Relaxed structures: Ba2SrTi3O9

Biaxial strain was applied to Ba2SrTi3O9 in the (001) plane. Positive strain is tensile. The atoms and the rest of the lattice relaxed, so that the only stress is the imposed one.

Ba2SrTi3O9 (Cmmm), -2% biaxial strain in the (001) plane, relaxed in r2SCAN (VASP):
{"group": "Cmmm", "cell": {"a": 5.506, "b": 16.5, "c": 4.027}, "sites": [["Ba", "4j", 0, 0.1668, 0.5], ["O", "2d", 0, 0, 0.5], ["O", "4e", 0.25, 0.25, 0], ["O", "4j", 0, 0.337, 0.5], ["O", "8p", 0.2468, 0.4183, 0], ["Sr", "2c", 0, 0.5, 0.5], ["Ti", "2a", 0, 0, 0], ["Ti", "4i", 0, 0.3349, 0]]}

Ba2SrTi3O9 (Cmmm), -1% biaxial strain in the (001) plane, relaxed in r2SCAN (VASP):
{"group": "Cmmm", "cell": {"a": 5.562, "b": 16.668, "c": 3.997}, "sites": [["Ba", "4j", 0, 0.1668, 0.5], ["O", "2d", 0, 0, 0.5], ["O", "4e", 0.25, 0.25, 0], ["O", "4j", 0, 0.3367, 0.5], ["O", "8p", 0.2467, 0.4183, 0], ["Sr", "2c", 0, 0.5, 0.5], ["Ti", "2a", 0, 0, 0], ["Ti", "4i", 0, 0.335, 0]]}

Ba2SrTi3O9 (Cmmm), +1% biaxial strain in the (001) plane, relaxed in r2SCAN (VASP):
{"group": "Cmmm", "cell": {"a": 5.675, "b": 17.005, "c": 3.942}, "sites": [["Ba", "4j", 0, 0.1669, 0.5], ["O", "2d", 0, 0, 0.5], ["O", "4e", 0.25, 0.25, 0], ["O", "4j", 0, 0.3363, 0.5], ["O", "8p", 0.2463, 0.4184, 0], ["Sr", "2c", 0, 0.5, 0.5], ["Ti", "2a", 0, 0, 0], ["Ti", "4i", 0, 0.3352, 0]]}

Ba2SrTi3O9 (Cmmm), +2% biaxial strain in the (001) plane, relaxed in r2SCAN (VASP):
{"group": "Cmmm", "cell": {"a": 5.731, "b": 17.174, "c": 3.917}, "sites": [["Ba", "4j", 0, 0.167, 0.5], ["O", "2d", 0, 0, 0.5], ["O", "4e", 0.25, 0.25, 0], ["O", "4j", 0, 0.3362, 0.5], ["O", "8p", 0.2461, 0.4185, 0], ["Sr", "2c", 0, 0.5, 0.5], ["Ti", "2a", 0, 0, 0], ["Ti", "4i", 0, 0.3353, 0]]}

Ba2SrTi3O9 (Cmmm), +2% biaxial strain in the (001) plane, other dimensions held, relaxed in r2SCAN (VASP):
{"group": "Cmmm", "cell": {"a": 5.731, "b": 17.174, "c": 3.969}, "sites": [["Ba", "4j", 0, 0.167, 0.5], ["O", "2d", 0, 0, 0.5], ["O", "4e", 0.25, 0.25, 0], ["O", "4j", 0, 0.3364, 0.5], ["O", "8p", 0.2464, 0.4184, 0], ["Sr", "2c", 0, 0.5, 0.5], ["Ti", "2a", 0, 0, 0], ["Ti", "4i", 0, 0.3353, 0]]}
